Relaxed structures: Mo2SeTe3

In Mo2SeTe3, one Te atom in 12 (site 1 of 3) was replaced by As or Br. All runs used one cell of 24 atoms, in which the atoms and the lattice relaxed.

As substituting for Te (site 1 of 3) in Mo2SeTe3 (P3m1), 1 in 12, relaxed in rev-vdW-DF2 (VASP):
{"group": "P3m1", "cell": {"a": 6.951, "c": 13.455}, "sites": [["As", "1a", 0, 0, 0.3646], ["Mo", "1a", 0, 0, 0.7551], ["Mo", "1c", "2/3", "1/3", 0.2403], ["Mo", "3d", 0.0008, 0.5004, 0.7544], ["Mo", "3d", 0.1633, 0.3266, 0.2398], ["Se", "1a", 0, 0, 0.1199], ["Se", "3d", 0.5004, 0.0008, 0.1239], ["Te", "1c", "2/3", "1/3", 0.6187], ["Te", "1c", "2/3", "1/3", 0.8904], ["Te", "3d", 0.0011, 0.5005, 0.3771], ["Te", "3d", 0.1659, 0.3318, 0.6178], ["Te", "3d", 0.1669, 0.3338, 0.8908]]}

Br substituting for Te (site 1 of 3) in Mo2SeTe3 (P3m1), 1 in 12, relaxed in rev-vdW-DF2 (VASP):
{"group": "P3m1", "cell": {"a": 6.93, "c": 13.732}, "sites": [["Br", "1a", 0, 0, 0.3682], ["Mo", "1a", 0, 0, 0.7539], ["Mo", "1c", "2/3", "1/3", 0.2402], ["Mo", "3d", 0.0003, 0.5001, 0.7535], ["Mo", "3d", 0.1666, 0.3332, 0.2409], ["Se", "1a", 0, 0, 0.1232], ["Se", "3d", 0.0037, 0.5018, 0.124], ["Te", "1c", "2/3", "1/3", 0.6198], ["Te", "1c", "2/3", "1/3", 0.8878], ["Te", "3d", 0.1663, 0.3326, 0.6195], ["Te", "3d", 0.1668, 0.3335, 0.888], ["Te", "3d", 0.5007, 0.0013, 0.3764]]}
